Relaxed structures: RuCoNi

Biaxial strain was applied to RuCoNi in the (100) plane. Positive strain is tensile. Indices refer to the conventional cell of the ordered crystal (Cm). The atoms and the rest of the lattice relaxed, so that the only stress is the imposed one.

RuCoNi (Cm), spin-polarized, relaxed in revTPSS (VASP):
{"group": "Cm", "cell": {"a": 10.998, "b": 2.551, "c": 5.079, "beta": 102.91}, "sites": [["Co", "2a", 0.3366, 0, 0.1634], ["Co", "2a", 0.4993, 0.5, 0.0017], ["Ni", "2a", 0.1647, 0.5, 0.8366], ["Ni", "2a", 0.4992, 0.5, 0.4994], ["Ru", "2a", 0.1653, 0.5, 0.3292], ["Ru", "2a", 0.3348, 0, 0.6697]]}

RuCoNi (Cm), -1.2% biaxial strain in the (100) plane, spin-polarized, relaxed in PBEsol (VASP):
{"group": "Cm", "cell": {"a": 11.099, "b": 2.515, "c": 4.994, "beta": 102.68}, "sites": [["Co", "2a", 0.3359, 0, 0.1636], ["Co", "2a", 0.4991, 0.5, 0.003], ["Ni", "2a", 0.1652, 0.5, 0.8359], ["Ni", "2a", 0.4988, 0.5, 0.4985], ["Ru", "2a", 0.1661, 0.5, 0.3282], ["Ru", "2a", 0.3349, 0, 0.6708]]}

RuCoNi (Cm), +1.2% biaxial strain in the (100) plane, spin-polarized, relaxed in PBEsol (VASP):
{"group": "Cm", "cell": {"a": 10.836, "b": 2.576, "c": 5.116, "beta": 103.3}, "sites": [["Co", "2a", 0.0011, 0, 0.9962], ["Co", "2a", 0.1641, 0.5, 0.838], ["Ni", "2a", 0.0013, 0, 0.5022], ["Ni", "2a", 0.335, 0, 0.1628], ["Ru", "2a", 0.1653, 0.5, 0.3293], ["Ru", "2a", 0.3332, 0, 0.6715]]}

RuCoNi (Cm), +2.4% biaxial strain in the (100) plane, spin-polarized, relaxed in PBEsol (VASP):
{"group": "Cm", "cell": {"a": 10.703, "b": 2.606, "c": 5.176, "beta": 103.62}, "sites": [["Co", "2a", 0.3359, 0, 0.1611], ["Co", "2a", 0.4988, 0.5, 0.0043], ["Ni", "2a", 0.1648, 0.5, 0.8378], ["Ni", "2a", 0.4987, 0.5, 0.4972], ["Ru", "2a", 0.1671, 0.5, 0.3286], ["Ru", "2a", 0.3347, 0, 0.671]]}

RuCoNi (Cm), +2.4% biaxial strain in the (100) plane, spin-polarized, relaxed in revTPSS (VASP):
{"group": "Cm", "cell": {"a": 10.723, "b": 2.613, "c": 5.2, "beta": 103.54}, "sites": [["Co", "2a", 0.0009, 0, 0.9982], ["Co", "2a", 0.1629, 0.5, 0.8378], ["Ni", "2a", 0.0008, 0, 0.5009], ["Ni", "2a", 0.3356, 0, 0.1623], ["Ru", "2a", 0.1653, 0.5, 0.3306], ["Ru", "2a", 0.3344, 0, 0.6702]]}

RuCoNi (Cm), +2.4% biaxial strain in the (100) plane, other dimensions held, spin-polarized, relaxed in PBEsol (VASP):
{"group": "Cm", "cell": {"a": 10.981, "b": 2.606, "c": 5.176, "beta": 103.29}, "sites": [["Co", "2a", 0.3356, 0, 0.1615], ["Co", "2a", 0.4987, 0.5, 0.0037], ["Ni", "2a", 0.1658, 0.5, 0.8382], ["Ni", "2a", 0.4986, 0.5, 0.4977], ["Ru", "2a", 0.1669, 0.5, 0.3298], ["Ru", "2a", 0.3344, 0, 0.6691]]}
